Relaxed structures: Ca2PdCuP2

In Ca2PdCuP2, a fraction x of the Cu atoms was replaced by Ag. Every composition used one cell of 12 atoms with 2 of these sites, and the atoms and the lattice relaxed.

Ca2PdCuP2 (Amm2), relaxed in r2SCAN (VASP):
{"group": "Amm2", "cell": {"a": 8.189, "b": 4.043, "c": 6.974}, "sites": [["Ca", "4c", 0.2507, 0, 0.0001], ["Cu", "2b", 0.5, 0, 0.3329], ["P", "2a", 0, 0, 0.3328], ["P", "2b", 0.5, 0, 0.6672], ["Pd", "2a", 0, 0, 0.6669]]}

Ca2PdCuP2 (Amm2), relaxed in PBEsol (VASP):
{"group": "Amm2", "cell": {"a": 8.101, "b": 4.014, "c": 6.925}, "sites": [["Ca", "4c", 0.2506, 0, 0.0001], ["Cu", "2b", 0.5, 0, 0.3331], ["P", "2a", 0, 0, 0.3327], ["P", "2b", 0.5, 0, 0.6673], ["Pd", "2a", 0, 0, 0.6668]]}

Ca4Pd2CuAgP4 (Imm2), relaxed in PBEsol (VASP):
{"group": "Imm2", "cell": {"a": 4.063, "b": 16.185, "c": 7.053}, "sites": [["Ag", "2a", 0, 0, 0.3354], ["Ca", "4d", 0, 0.1274, 0.9969], ["Ca", "4d", 0, 0.3725, 0.0046], ["Cu", "2b", 0, 0.5, 0.3292], ["P", "2a", 0, 0, 0.6814], ["P", "2b", 0, 0.5, 0.6485], ["P", "4d", 0, 0.2481, 0.3339], ["Pd", "4d", 0, 0.2507, 0.6673]]}

Ca2PdAgP2 (Amm2), relaxed in r2SCAN (VASP):
{"group": "Amm2", "cell": {"a": 8.138, "b": 4.183, "c": 7.208}, "sites": [["Ag", "2b", 0.5, 0, 0.3333], ["Ca", "4c", 0.2419, 0, 0.9998], ["P", "2a", 0, 0, 0.3324], ["P", "2b", 0.5, 0, 0.6681], ["Pd", "2a", 0, 0, 0.6666]]}

Ca2PdAgP2 (Amm2), relaxed in PBEsol (VASP):
{"group": "Amm2", "cell": {"a": 8.053, "b": 4.147, "c": 7.146}, "sites": [["Ag", "2b", 0.5, 0, 0.3334], ["Ca", "4c", 0.2419, 0, 0.9997], ["P", "2a", 0, 0, 0.3324], ["P", "2b", 0.5, 0, 0.6681], ["Pd", "2a", 0, 0, 0.6666]]}
